Relaxed structures: Ni2MnIn

Films of Ni2MnIn with (110) faces were cut to different thicknesses. Each has the bulk's composition, and bare surfaces. The in-plane lattice was held at the bulk's, and all atoms relaxed.

The (110) surface of Ni2MnIn (Fm-3m), 4.3 Å film, spin-polarized, relaxed in PBE (Quantum ESPRESSO):
8
Lattice="4.2808 0 0 0 6.054 0 0 0 15.1428" pbc="T T F"
In 2.14 3.027 6.154
Mn 2.14 0 6.539
Ni 0 1.449 6.729
Ni 0 4.605 6.729
Ni 2.14 1.578 8.414
Ni 2.14 4.476 8.414
Mn 0 3.027 8.604
In 0 0 8.989

The (110) surface of Ni2MnIn (Fm-3m), 6.4 Å film, spin-polarized, relaxed in PBE (Quantum ESPRESSO):
12
Lattice="4.2808 0 0 0 6.054 0 0 0 17.2856" pbc="T T F"
In 2.14 3.027 6.215
Mn 2.14 0 6.599
Ni 0 1.58 6.639
Ni 0 4.474 6.639
In 0 0 8.643
Ni 2.14 1.629 8.643
Mn 0 3.027 8.643
Ni 2.14 4.425 8.643
Ni 0 1.58 10.646
Ni 0 4.474 10.646
Mn 2.14 0 10.687
In 2.14 3.027 11.071

The (110) surface of Ni2MnIn (Fm-3m), 8.6 Å film, spin-polarized, relaxed in PBE (Quantum ESPRESSO):
16
Lattice="4.2808 0 0 0 6.054 0 0 0 19.4284" pbc="T T F"
In 2.14 3.027 6.146
Mn 2.14 0 6.536
Ni 0 1.607 6.689
Ni 0 4.447 6.689
Ni 2.14 1.589 8.522
Ni 2.14 4.465 8.522
In 0 0 8.703
Mn 0 3.027 8.72
Mn 2.14 0 10.708
In 2.14 3.027 10.726
Ni 0 1.438 10.906
Ni 0 4.616 10.906
Ni 2.14 1.42 12.739
Ni 2.14 4.634 12.739
Mn 0 3.027 12.893
In 0 0 13.282
